Relaxed structures: Sn2Pt2SSe7

In Sn2Pt2SSe7, every Pt atom was replaced by Ti, Zr or Mo. Each began in the structure of Sn2Pt2SSe7, and the atoms and the lattice relaxed within its symmetry.

Sn2Zr2SSe7 (P3m1), held on the lattice of Sn2Pt2SSe7, relaxed in rev-vdW-DF2 (VASP):
{"group": "P3m1", "cell": {"a": 3.794, "c": 22.041}, "sites": [["S", "1a", 0, 0, 0.1855], ["Se", "1a", 0, 0, 0.4281], ["Se", "1a", 0, 0, 0.6766], ["Se", "1a", 0, 0, 0.9319], ["Se", "1c", "2/3", "1/3", 0.0723], ["Se", "1c", "2/3", "1/3", 0.3172], ["Se", "1c", "2/3", "1/3", 0.5718], ["Se", "1c", "2/3", "1/3", 0.8203], ["Sn", "1b", "1/3", "2/3", 0.4996], ["Sn", "1b", "1/3", "2/3", 0.7488], ["Zr", "1b", "1/3", "2/3", 0.0025], ["Zr", "1b", "1/3", "2/3", 0.2453]]}
